Trigonal Ti4CrFe2Pt from first principles

Ti4CrFe2Pt was built from Ti4CrFe2Ni (R3m; itself made from Ti2MnCo by substitution) by replacing Ni by Pt.

The DFT code relaxed the cell in PBE, with the DFT code's soft PAW datasets, plane waves to 420 eV, Gaussian smearing of 0.1 eV. That geometry also served for r2SCAN. A copy was also relaxed with the machine-learned potential SevenNet-0.

Computing times, on virtual CPUs of a shared Intel Xeon (Granite Rapids) server
Method | k-points | One run
PBE | 11×11×11 | 84 s on 4 CPUs
r2SCAN | 11×11×11 | 6.1 min on 1 CPU
SevenNet-0 | n/a | under 1 s on 1 CPU
One run is the wall time to compute the 8-atom cell from scratch, at fixed geometry with those k-points, plus any analysis of its bands, orbitals and charges, which differs between methods.

The density of states is a broadened average over interpolated bands, and can be 20% or more from the value at the Fermi level itself. The orbitals' densities at the program's own Fermi level add up to more than the PBE density of states. Two such values in three are over 10% too low, and some by half. The properties listed below are for a state with no moment on Cr or Fe.

The crystal is trigonal, R3m (No. 160, hexagonal axes), with a = 4.285 Å, c = 20.867 Å. Its sites are Ti 3a (0, 0, 0.3797), 3a (0, 0, 0.1211), 3a (0, 0, 0.8697), 3a (0, 0, 0.6297); Cr 3a (0, 0, 0.5002); Fe 3a (0, 0, 0.0002), 3a (0, 0, 0.7484); Pt 3a (0, 0, 0.2510).

Formation energy (eV/atom): PBE gives −0.452, SevenNet-0 gives −0.517
Volume per atom (Å³): PBE gives 13.82, SevenNet-0 gives 13.84
Bulk modulus (GPa): SevenNet-0 gives 194
Density of states at E_F (states/eV per atom): PBE gives 0.34, r2SCAN gives 0.21

It has no band gap in PBE, and the states at the Fermi level are mainly Ti d and Fe d.

At 0 K, SevenNet-0 finds no imaginary vibration in a supercell of 32 atoms.